Relaxed structures: GeO2

In GeO2, one Ge atom in 8 was replaced by Be, Mg or Ir. All runs used one cell of 24 atoms, in which the atoms and the lattice relaxed.

GeO2 (P42/mnm), relaxed in optB88-vdW (SIESTA):
{"group": "P4_2/mnm", "cell": {"a": 4.493, "c": 2.953}, "sites": [["Ge", "2a", 0, 0, 0], ["O", "4g", 0.1933, 0.1933, 0.5]]}

Be substituting for Ge in GeO2 (P42/mnm), 1 in 8, spin-polarized, relaxed in r2SCAN (our DFT code):
{"group": "Immm", "cell": {"a": 6.197, "b": 6.242, "c": 11.391}, "sites": [["Be", "2a", 0, 0, 0], ["Ge", "2c", 0, 0, 0.5], ["Ge", "4i", 0, 0, 0.2446], ["Ge", "4j", 0, 0.5, 0.1225], ["Ge", "4j", 0, 0.5, 0.3749], ["O", "4g", 0, 0.3015, 0], ["O", "4h", 0, 0.3046, 0.5], ["O", "8l", 0, 0.3051, 0.2485], ["O", "8m", 0.1937, 0, 0.3743], ["O", "8m", 0.195, 0, 0.1217]]}

Be substituting for Ge in GeO2 (P42/mnm), 1 in 8, spin-polarized, relaxed in PBEsol (our DFT code) (doubtful):
{"group": "Immm", "cell": {"a": 6.213, "b": 6.271, "c": 11.43}, "sites": [["Be", "2a", 0, 0, 0], ["Ge", "2c", 0, 0, 0.5], ["Ge", "4i", 0, 0, 0.2436], ["Ge", "4j", 0, 0.5, 0.1219], ["Ge", "4j", 0, 0.5, 0.3747], ["O", "4g", 0, 0.3009, 0], ["O", "4h", 0, 0.3046, 0.5], ["O", "8l", 0, 0.3055, 0.2483], ["O", "8m", 0.1932, 0, 0.374], ["O", "8m", 0.1946, 0, 0.1207]]}

Be substituting for Ge in GeO2 (P42/mnm), 1 in 8, spin-polarized, relaxed in r2SCAN+D3(BJ) (our DFT code):
{"group": "Immm", "cell": {"a": 6.18, "b": 6.223, "c": 11.374}, "sites": [["Be", "2a", 0, 0, 0], ["Ge", "2c", 0, 0, 0.5], ["Ge", "4i", 0, 0, 0.2445], ["Ge", "4j", 0, 0.5, 0.1226], ["Ge", "4j", 0, 0.5, 0.375], ["O", "4g", 0, 0.3009, 0], ["O", "4h", 0, 0.3043, 0.5], ["O", "8l", 0, 0.3049, 0.2486], ["O", "8m", 0.194, 0, 0.3743], ["O", "8m", 0.1951, 0, 0.1215]]}

Mg substituting for Ge in GeO2 (P42/mnm), 1 in 8, spin-polarized, relaxed in r2SCAN (our DFT code):
{"group": "Immm", "cell": {"a": 6.256, "b": 6.325, "c": 11.56}, "sites": [["Ge", "2c", 0, 0, 0.5], ["Ge", "4i", 0, 0, 0.2499], ["Ge", "4j", 0, 0.5, 0.1213], ["Ge", "4j", 0, 0.5, 0.3726], ["Mg", "2a", 0, 0, 0], ["O", "4g", 0, 0.3108, 0], ["O", "4h", 0, 0.308, 0.5], ["O", "8l", 0, 0.3048, 0.2466], ["O", "8m", 0.1923, 0, 0.376], ["O", "8m", 0.2035, 0, 0.1341]]}

Mg substituting for Ge in GeO2 (P42/mnm), 1 in 8, spin-polarized, relaxed in PBEsol (our DFT code) (doubtful):
{"group": "Immm", "cell": {"a": 6.274, "b": 6.355, "c": 11.61}, "sites": [["Ge", "2c", 0, 0, 0.5], ["Ge", "4i", 0, 0, 0.2489], ["Ge", "4j", 0, 0.5, 0.1212], ["Ge", "4j", 0, 0.5, 0.3722], ["Mg", "2a", 0, 0, 0], ["O", "4g", 0, 0.3108, 0], ["O", "4h", 0, 0.3081, 0.5], ["O", "8l", 0, 0.3051, 0.2464], ["O", "8m", 0.1919, 0, 0.3758], ["O", "8m", 0.2033, 0, 0.1334]]}

Mg substituting for Ge in GeO2 (P42/mnm), 1 in 8, spin-polarized, relaxed in r2SCAN+D3(BJ) (our DFT code):
{"group": "Immm", "cell": {"a": 6.239, "b": 6.305, "c": 11.541}, "sites": [["Ge", "2c", 0, 0, 0.5], ["Ge", "4i", 0, 0, 0.2497], ["Ge", "4j", 0, 0.5, 0.1215], ["Ge", "4j", 0, 0.5, 0.3727], ["Mg", "2a", 0, 0, 0], ["O", "4g", 0, 0.3105, 0], ["O", "4h", 0, 0.3077, 0.5], ["O", "8l", 0, 0.3046, 0.2467], ["O", "8m", 0.1925, 0, 0.3759], ["O", "8m", 0.2035, 0, 0.1339]]}

Ir substituting for Ge in GeO2 (P42/mnm), 1 in 8, spin-polarized, relaxed in r2SCAN (our DFT code):
{"group": "Immm", "cell": {"a": 6.249, "b": 6.265, "c": 11.654}, "sites": [["Ge", "2c", 0, 0, 0.5], ["Ge", "4i", 0, 0, 0.2532], ["Ge", "4j", 0, 0.5, 0.1271], ["Ge", "4j", 0, 0.5, 0.3743], ["Ir", "2a", 0, 0, 0], ["O", "4g", 0, 0.3112, 0], ["O", "4h", 0, 0.3075, 0.5], ["O", "8l", 0, 0.3059, 0.2496], ["O", "8m", 0.1938, 0, 0.3766], ["O", "8m", 0.1982, 0, 0.1328]]}

Ir substituting for Ge in GeO2 (P42/mnm), 1 in 8, spin-polarized, relaxed in PBEsol (our DFT code):
{"group": "Immm", "cell": {"a": 6.268, "b": 6.28, "c": 11.709}, "sites": [["Ge", "2c", 0, 0, 0.5], ["Ge", "4i", 0, 0, 0.2531], ["Ge", "4j", 0, 0.5, 0.127], ["Ge", "4j", 0, 0.5, 0.3745], ["Ir", "2a", 0, 0, 0], ["O", "4g", 0, 0.3102, 0], ["O", "4h", 0, 0.3076, 0.5], ["O", "8l", 0, 0.3063, 0.2498], ["O", "8m", 0.1936, 0, 0.3766], ["O", "8m", 0.197, 0, 0.1317]]}

Ir substituting for Ge in GeO2 (P42/mnm), 1 in 8, spin-polarized, relaxed in r2SCAN+D3(BJ) (our DFT code):
{"group": "Immm", "cell": {"a": 6.231, "b": 6.248, "c": 11.638}, "sites": [["Ge", "2c", 0, 0, 0.5], ["Ge", "4i", 0, 0, 0.2532], ["Ge", "4j", 0, 0.5, 0.1271], ["Ge", "4j", 0, 0.5, 0.3743], ["Ir", "2a", 0, 0, 0], ["O", "4g", 0, 0.3112, 0], ["O", "4h", 0, 0.3073, 0.5], ["O", "8l", 0, 0.3057, 0.2496], ["O", "8m", 0.194, 0, 0.3766], ["O", "8m", 0.1984, 0, 0.1328]]}

Ir substituting for Ge in GeO2 (P42/mnm), 1 in 8, spin-polarized, relaxed in optB88-vdW (SIESTA):
{"group": "Immm", "cell": {"a": 6.36, "b": 6.37, "c": 11.985}, "sites": [["Ge", "2c", 0, 0, 0.5], ["Ge", "4i", 0, 0, 0.2528], ["Ge", "4j", 0, 0.5, 0.1269], ["Ge", "4j", 0, 0.5, 0.3746], ["Ir", "2a", 0, 0, 0], ["O", "4g", 0, 0.309, 0], ["O", "4h", 0, 0.3076, 0.5], ["O", "8l", 0, 0.3066, 0.25], ["O", "8m", 0.1935, 0, 0.3765], ["O", "8m", 0.1956, 0, 0.1304]]}
